Relaxed structures: Si3N4

Hydrostatic pressure was applied to Si3N4. The atoms and the lattice relaxed at each pressure.

Si3N4 (P63/m), at 2 GPa, relaxed in PBE (VASP):
{"group": "P6_3/m", "cell": {"a": 7.639, "c": 2.918}, "sites": [["N", "2d", "1/3", "2/3", 0.75], ["N", "6h", 0.0304, 0.3299, 0.25], ["Si", "6h", 0.1745, 0.4061, 0.75]]}

Si3N4 (P63/m), at 4 GPa, relaxed in PBE (VASP):
{"group": "P6_3/m", "cell": {"a": 7.617, "c": 2.91}, "sites": [["N", "2d", "1/3", "2/3", 0.75], ["N", "6h", 0.0299, 0.3298, 0.25], ["Si", "6h", 0.1741, 0.4061, 0.75]]}

Si3N4 (P63/m), at 8 GPa, relaxed in PBE (VASP):
{"group": "P6_3/m", "cell": {"a": 7.576, "c": 2.896}, "sites": [["N", "2d", "1/3", "2/3", 0.75], ["N", "6h", 0.029, 0.3295, 0.25], ["Si", "6h", 0.1732, 0.4062, 0.75]]}
